Relaxed structures: PtCdAl4

In PtCdAl4, a fraction x of the Pt atoms was replaced by Ni. Every composition used one cell of 12 atoms with 2 of these sites, and the atoms and the lattice relaxed.

PtCdAl4 (C2/m), relaxed in PBEsol (VASP):
{"group": "C2/m", "cell": {"a": 7.382, "b": 4.261, "c": 7.508, "beta": 109.08}, "sites": [["Al", "4i", 0.1168, 0.5, 0.8494], ["Al", "4i", 0.1321, 0, 0.396], ["Cd", "2a", 0, 0, 0], ["Pt", "2d", 0, 0.5, 0.5]]}

PtCdAl4 (C2/m), relaxed in WC (SIESTA):
{"group": "C2/m", "cell": {"a": 7.436, "b": 4.289, "c": 7.57, "beta": 109.15}, "sites": [["Al", "4i", 0.1167, 0.5, 0.8493], ["Al", "4i", 0.1318, 0, 0.3952], ["Cd", "2a", 0, 0, 0], ["Pt", "2d", 0, 0.5, 0.5]]}

NiPtCd2Al8 (P2/m), relaxed in WC (SIESTA):
{"group": "P2/m", "cell": {"a": 7.352, "b": 4.211, "c": 7.549, "beta": 109.32}, "sites": [["Al", "2m", 0.1242, 0, 0.3995], ["Al", "2m", 0.384, 0, 0.1519], ["Al", "2n", 0.1118, 0.5, 0.8308], ["Al", "2n", 0.3563, 0.5, 0.6002], ["Cd", "1a", 0, 0, 0], ["Cd", "1e", 0.5, 0.5, 0], ["Ni", "1f", 0, 0.5, 0.5], ["Pt", "1g", 0.5, 0, 0.5]]}

NiCdAl4 (C2/m), relaxed in PBEsol (VASP):
{"group": "C2/m", "cell": {"a": 7.155, "b": 4.139, "c": 7.463, "beta": 108.54}, "sites": [["Al", "4i", 0.1087, 0.5, 0.828], ["Al", "4i", 0.1348, 0, 0.4041], ["Cd", "2a", 0, 0, 0], ["Ni", "2d", 0, 0.5, 0.5]]}

NiCdAl4 (C2/m), relaxed in WC (SIESTA):
{"group": "C2/m", "cell": {"a": 7.188, "b": 4.153, "c": 7.529, "beta": 108.53}, "sites": [["Al", "4i", 0.1086, 0.5, 0.8266], ["Al", "4i", 0.1347, 0, 0.404], ["Cd", "2a", 0, 0, 0], ["Ni", "2d", 0, 0.5, 0.5]]}
